ScIr2Ga2 (I4/mmm)

ScIr2Ga2 was modelled from LaIr2Ga2 (I4/mmm) by replacing La by Sc.

How was it computed?
Structure relaxed by PBEsol in our DFT code. Relaxed separately: the hybrid HSE06 (our DFT code) and the machine-learned potential MACE-MPA-0.

Computing times, on virtual CPUs of a shared AMD EPYC server
Method | k-points | One run
PBEsol (our DFT code) | 9×9×9 | 22 s on 1 CPU
r2SCAN (our DFT code) | 9×9×9 | 20 s on 1 CPU
OFR2 (VASP) | 9×9×9 | not given
HSE06 (our DFT code) | 7×7×7 | 29 s on 4 CPUs
MACE-MPA-0 | n/a | under 1 s on 1 CPU
One run is the wall time to compute the 5-atom cell from scratch, at fixed geometry with those k-points, plus any analysis of its bands, orbitals and charges, which differs between methods.

A machine-learned potential finds that this structure, once disturbed, distorts and gains at least 15 meV per atom. HSE06 tends to make a metal's bands too wide and its moments too large, so a GGA is often nearer to measurement. The density of states is a broadened average over interpolated bands, and can be 20% or more from the value at the Fermi level itself.

Where are the atoms?
data_ScIr2Ga2
_symmetry_space_group_name_H-M 'I4/mmm'
_symmetry_Int_Tables_number 139
_cell_length_a 4.13
_cell_length_b 4.13
_cell_length_c 9.785
_cell_angle_alpha 90
_cell_angle_beta 90
_cell_angle_gamma 90
loop_
_atom_site_label
_atom_site_fract_x
_atom_site_fract_y
_atom_site_fract_z
Ga1 0 0 0.3797
Sc1 0 0 0
Ir1 0 0.5 0.25

What does the calculation predict?
Property | Method and value
Formation energy (eV/atom) | PBEsol gives −0.527, HSE06 gives −0.689, MACE-MPA-0 gives −0.561
Volume per atom (Å³) | PBEsol gives 16.69, HSE06 gives 16.94, MACE-MPA-0 gives 17.27
Bulk modulus (GPa) | PBEsol gives 158, HSE06 gives 158, MACE-MPA-0 gives 141
Density of states at E_F (states/eV per atom) | PBEsol gives 0.53, HSE06 gives 0.35
Shear modulus (GPa) | PBEsol gives 31, HSE06 gives 41, MACE-MPA-0 gives 39
Debye temperature from elasticity (K) | PBEsol gives 220, HSE06 gives 252, MACE-MPA-0 gives 244

It has no band gap in PBEsol, and the states at the Fermi level are mainly Ir d and Sc d. It has none in HSE06 either.

What is known of its stability?
At 0 K, PBEsol finds no imaginary vibration at the zone centre, though MACE-MPA-0 finds a vibration that is very soft or unstable.